Relaxed structures: FeF3

Biaxial strain was applied to FeF3 in the (001) plane. Positive strain is tensile. The atoms and the rest of the lattice relaxed, so that the only stress is the imposed one.

FeF3 (Pm-3m), spin-polarized, unstable to distortion according to a learned potential, relaxed in PBEsol (Quantum ESPRESSO):
{"group": "Pm-3m", "cell": {"a": 3.861}, "sites": [["F", "3d", 0, 0, 0.5], ["Fe", "1a", 0, 0, 0]]}

FeF3 (Pm-3m), spin-polarized, unstable to distortion according to a learned potential, relaxed in PBE+U (VASP):
{"group": "Pm-3m", "cell": {"a": 3.889}, "sites": [["F", "3d", 0, 0, 0.5], ["Fe", "1a", 0, 0, 0]]}

FeF3 (Pm-3m), spin-polarized, unstable to distortion according to a learned potential, relaxed in r2SCAN (VASP):
{"group": "Pm-3m", "cell": {"a": 3.858}, "sites": [["F", "3d", 0, 0, 0.5], ["Fe", "1a", 0, 0, 0]]}

FeF3 (Pm-3m), spin-polarized, unstable to distortion according to a learned potential, relaxed in LDA (CP2K):
{"group": "Pm-3m", "cell": {"a": 3.79}, "sites": [["F", "3d", 0, 0, 0.5], ["Fe", "1a", 0, 0, 0]]}

FeF3 (Pm-3m), -0.8% biaxial strain in the (001) plane, spin-polarized, relaxed in PBEsol (Quantum ESPRESSO):
{"group": "P4/mmm", "cell": {"a": 3.83, "c": 3.87}, "sites": [["F", "1b", 0, 0, 0.5], ["F", "2f", 0, 0.5, 0], ["Fe", "1a", 0, 0, 0]]}

FeF3 (Pm-3m), -0.8% biaxial strain in the (001) plane, spin-polarized, relaxed in PBE+U (VASP):
{"group": "P4/mmm", "cell": {"a": 3.858, "c": 3.896}, "sites": [["F", "1b", 0, 0, 0.5], ["F", "2f", 0, 0.5, 0], ["Fe", "1a", 0, 0, 0]]}

FeF3 (Pm-3m), -0.8% biaxial strain in the (001) plane, spin-polarized, relaxed in r2SCAN (VASP):
{"group": "P4/mmm", "cell": {"a": 3.827, "c": 3.866}, "sites": [["F", "1b", 0, 0, 0.5], ["F", "2f", 0, 0.5, 0], ["Fe", "1a", 0, 0, 0]]}

FeF3 (Pm-3m), -0.8% biaxial strain in the (001) plane, spin-polarized, relaxed in LDA (CP2K):
{"group": "P4/mmm", "cell": {"a": 3.759, "c": 3.796}, "sites": [["F", "1b", 0, 0, 0.5], ["F", "2f", 0, 0.5, 0], ["Fe", "1a", 0, 0, 0]]}

FeF3 (Pm-3m), +0.8% biaxial strain in the (001) plane, spin-polarized, relaxed in PBEsol (Quantum ESPRESSO):
{"group": "P4/mmm", "cell": {"a": 3.892, "c": 3.854}, "sites": [["F", "1b", 0, 0, 0.5], ["F", "2f", 0, 0.5, 0], ["Fe", "1a", 0, 0, 0]]}

FeF3 (Pm-3m), +0.8% biaxial strain in the (001) plane, spin-polarized, relaxed in PBE+U (VASP):
{"group": "P4/mmm", "cell": {"a": 3.92, "c": 3.882}, "sites": [["F", "1b", 0, 0, 0.5], ["F", "2f", 0, 0.5, 0], ["Fe", "1a", 0, 0, 0]]}

FeF3 (Pm-3m), +0.8% biaxial strain in the (001) plane, spin-polarized, relaxed in r2SCAN (VASP):
{"group": "P4/mmm", "cell": {"a": 3.889, "c": 3.85}, "sites": [["F", "1b", 0, 0, 0.5], ["F", "2f", 0, 0.5, 0], ["Fe", "1a", 0, 0, 0]]}

FeF3 (Pm-3m), +0.8% biaxial strain in the (001) plane, spin-polarized, relaxed in LDA (CP2K):
{"group": "P4/mmm", "cell": {"a": 3.82, "c": 3.807}, "sites": [["F", "1b", 0, 0, 0.5], ["F", "2f", 0, 0.5, 0], ["Fe", "1a", 0, 0, 0]]}

FeF3 (Pm-3m), +1.6% biaxial strain in the (001) plane, spin-polarized, relaxed in PBEsol (Quantum ESPRESSO):
{"group": "P4/mmm", "cell": {"a": 3.922, "c": 3.847}, "sites": [["F", "1b", 0, 0, 0.5], ["F", "2f", 0, 0.5, 0], ["Fe", "1a", 0, 0, 0]]}

FeF3 (Pm-3m), +1.6% biaxial strain in the (001) plane, spin-polarized, relaxed in PBE+U (VASP):
{"group": "P4/mmm", "cell": {"a": 3.951, "c": 3.874}, "sites": [["F", "1b", 0, 0, 0.5], ["F", "2f", 0, 0.5, 0], ["Fe", "1a", 0, 0, 0]]}

FeF3 (Pm-3m), +1.6% biaxial strain in the (001) plane, spin-polarized, relaxed in r2SCAN (VASP):
{"group": "P4/mmm", "cell": {"a": 3.92, "c": 3.843}, "sites": [["F", "1b", 0, 0, 0.5], ["F", "2f", 0, 0.5, 0], ["Fe", "1a", 0, 0, 0]]}

FeF3 (Pm-3m), +1.6% biaxial strain in the (001) plane, spin-polarized, relaxed in LDA (CP2K):
{"group": "P4/mmm", "cell": {"a": 3.85, "c": 3.8}, "sites": [["F", "1b", 0, 0, 0.5], ["F", "2f", 0, 0.5, 0], ["Fe", "1a", 0, 0, 0]]}

FeF3 (Pm-3m), +1.6% biaxial strain in the (001) plane, other dimensions held, spin-polarized, relaxed in PBEsol (Quantum ESPRESSO):
{"group": "P4/mmm", "cell": {"a": 3.922, "c": 3.861}, "sites": [["F", "1b", 0, 0, 0.5], ["F", "2f", 0, 0.5, 0], ["Fe", "1a", 0, 0, 0]]}

FeF3 (Pm-3m), +1.6% biaxial strain in the (001) plane, other dimensions held, spin-polarized, relaxed in PBE+U (VASP):
{"group": "P4/mmm", "cell": {"a": 3.951, "c": 3.889}, "sites": [["F", "1b", 0, 0, 0.5], ["F", "2f", 0, 0.5, 0], ["Fe", "1a", 0, 0, 0]]}

FeF3 (Pm-3m), +1.6% biaxial strain in the (001) plane, other dimensions held, spin-polarized, relaxed in r2SCAN (VASP):
{"group": "P4/mmm", "cell": {"a": 3.92, "c": 3.858}, "sites": [["F", "1b", 0, 0, 0.5], ["F", "2f", 0, 0.5, 0], ["Fe", "1a", 0, 0, 0]]}

FeF3 (Pm-3m), +1.6% biaxial strain in the (001) plane, other dimensions held, spin-polarized, relaxed in LDA (CP2K):
{"group": "P4/mmm", "cell": {"a": 3.85, "c": 3.79}, "sites": [["F", "1b", 0, 0, 0.5], ["F", "2f", 0, 0.5, 0], ["Fe", "1a", 0, 0, 0]]}
